Relaxed structures: MgCN2

A uniaxial stress strained MgCN2 along [0001]. Positive strain is tensile. The atoms and the rest of the lattice relaxed, so that the only stress is the imposed one.

MgCN2 (R-3m), +1% uniaxial strain along [0001], relaxed in r2SCAN (VASP):
{"group": "R-3m", "cell": {"a": 3.246, "c": 14.268}, "sites": [["C", "3b", 0, 0, 0.5], ["Mg", "3a", 0, 0, 0], ["N", "6c", 0, 0, 0.414]]}

MgCN2 (R-3m), +1% uniaxial strain along [0001], relaxed in PBEsol (VASP):
{"group": "R-3m", "cell": {"a": 3.245, "c": 14.294}, "sites": [["C", "3b", 0, 0, 0.5], ["Mg", "3a", 0, 0, 0], ["N", "6c", 0, 0, 0.4138]]}

MgCN2 (R-3m), +1% uniaxial strain along [0001], relaxed in LDA (SIESTA):
{"group": "R-3m", "cell": {"a": 3.209, "c": 14.327}, "sites": [["C", "3b", 0, 0, 0.5], ["Mg", "3a", 0, 0, 0], ["N", "6c", 0, 0, 0.413]]}

MgCN2 (R-3m), +2% uniaxial strain along [0001], relaxed in r2SCAN (VASP):
{"group": "R-3m", "cell": {"a": 3.238, "c": 14.41}, "sites": [["C", "3b", 0, 0, 0.5], ["Mg", "3a", 0, 0, 0], ["N", "6c", 0, 0, 0.4147]]}

MgCN2 (R-3m), +2% uniaxial strain along [0001], relaxed in PBEsol (VASP):
{"group": "R-3m", "cell": {"a": 3.236, "c": 14.436}, "sites": [["C", "3b", 0, 0, 0.5], ["Mg", "3a", 0, 0, 0], ["N", "6c", 0, 0, 0.4145]]}

MgCN2 (R-3m), +2% uniaxial strain along [0001], relaxed in LDA (SIESTA):
{"group": "R-3m", "cell": {"a": 3.2, "c": 14.469}, "sites": [["C", "3b", 0, 0, 0.5], ["Mg", "3a", 0, 0, 0], ["N", "6c", 0, 0, 0.4137]]}

MgCN2 (R-3m), +3% uniaxial strain along [0001], relaxed in r2SCAN (VASP):
{"group": "R-3m", "cell": {"a": 3.231, "c": 14.551}, "sites": [["C", "3b", 0, 0, 0.5], ["Mg", "3a", 0, 0, 0], ["N", "6c", 0, 0, 0.4154]]}

MgCN2 (R-3m), +3% uniaxial strain along [0001], relaxed in PBEsol (VASP):
{"group": "R-3m", "cell": {"a": 3.229, "c": 14.577}, "sites": [["C", "3b", 0, 0, 0.5], ["Mg", "3a", 0, 0, 0], ["N", "6c", 0, 0, 0.4153]]}

MgCN2 (R-3m), +3% uniaxial strain along [0001], relaxed in LDA (SIESTA):
{"group": "R-3m", "cell": {"a": 3.191, "c": 14.61}, "sites": [["C", "3b", 0, 0, 0.5], ["Mg", "3a", 0, 0, 0], ["N", "6c", 0, 0, 0.4144]]}

MgCN2 (R-3m), +3% uniaxial strain along [0001], other dimensions held, relaxed in r2SCAN (VASP):
{"group": "R-3m", "cell": {"a": 3.255, "c": 14.551}, "sites": [["C", "3b", 0, 0, 0.5], ["Mg", "3a", 0, 0, 0], ["N", "6c", 0, 0, 0.4154]]}

MgCN2 (R-3m), +3% uniaxial strain along [0001], other dimensions held, relaxed in PBEsol (VASP):
{"group": "R-3m", "cell": {"a": 3.255, "c": 14.577}, "sites": [["C", "3b", 0, 0, 0.5], ["Mg", "3a", 0, 0, 0], ["N", "6c", 0, 0, 0.4152]]}

MgCN2 (R-3m), +3% uniaxial strain along [0001], other dimensions held, relaxed in LDA (SIESTA):
{"group": "R-3m", "cell": {"a": 3.218, "c": 14.61}, "sites": [["C", "3b", 0, 0, 0.5], ["Mg", "3a", 0, 0, 0], ["N", "6c", 0, 0, 0.4143]]}
